Computed properties of SmInSe2 (R-3m)

This crystal was derived from SmTlTe2 (R-3m) by replacing Tl by In, then replacing Te by Se.

We optimised the atoms and lattice with plane-wave PBEsol in VASP, keeping the symmetry. We then ran PBEsol+SOC (VASP) on the result. For comparison we relaxed it with the machine-learned potential PET-OMat-S.

Computing times, on virtual CPUs of a shared AMD EPYC server
Method | k-points | One run
PBEsol (VASP) | 11×11×11 | 2.1 min on 16 CPUs
PBEsol+SOC (VASP) | 11×11×11 | 14 min on 12 CPUs
HSE06 (VASP) | 6×6×6 | 3.3 h on 16 CPUs
PET-OMat-S | n/a | under 1 s on 1 CPU
One run is the wall time to compute the 4-atom cell from scratch, at fixed geometry with those k-points, plus any analysis of its bands, orbitals and charges, which differs between methods.

PBEsol: Without U the 4f levels lie too near the Fermi level. PBEsol+SOC: Without U the 4f levels lie too near the Fermi level; the spins' axis needn't be the easy one; such a functional's orbital moments tend to be too small, by 30 to 50% in metallic Fe and Co and several times over in CoO; the orbital moments and any gap depend on which of an open shell's states the run finds, which needn't be the lowest. The spins were started parallel, and another order may lie lower. The k-mesh alone can make changes of about 3% in the density of states, so its trend here is hardly resolved.

Property | PBEsol | PBEsol+SOC | PET-OMat-S
Formation energy (eV/atom) | −1.170 | n/a | −1.306
Spin moment per atom (μB) | 1.35 | 1.34 | n/a
Volume per atom (Å³) | 27.57 | n/a | 30.09
Bulk modulus (GPa) | n/a | n/a | 36

It has no band gap in PBEsol, and the states at the Fermi level are mainly Sm f. OFR2 in the program VASP has no result, as it failed a test of convergence. r2SCAN-L in the program VASP has no result, as it failed a test of convergence.

At 0 K, PET-OMat-S finds no imaginary vibration in a supercell of 16 atoms.

The crystal is trigonal (R-3m). Its primitive cell in extended XYZ format, in Å:
4
Lattice="-2.1002 3.6376 0 2.1002 3.6376 0 -2.1002 -1.2125 -7.2171" pbc="T T T"
Se 0 2.425 -1.964
Se -2.1 3.638 -5.253
Sm -2.1 1.213 -3.609
In 0 0 0